Relaxed structures: ZnS

The crystal structure of ZnS was changed from P63mc (form 1) to zinc blende, NiAs type or P63mc (form 2). The composition was held, and the atoms and the lattice relaxed within each structure's symmetry.

ZnS (P63/mmc), unstable to distortion according to a learned potential, relaxed in PBE (GPAW):
{"group": "P6_3/mmc", "cell": {"a": 3.619, "c": 5.904}, "sites": [["S", "2c", "1/3", "2/3", 0.25], ["Zn", "2a", 0, 0, 0]]}
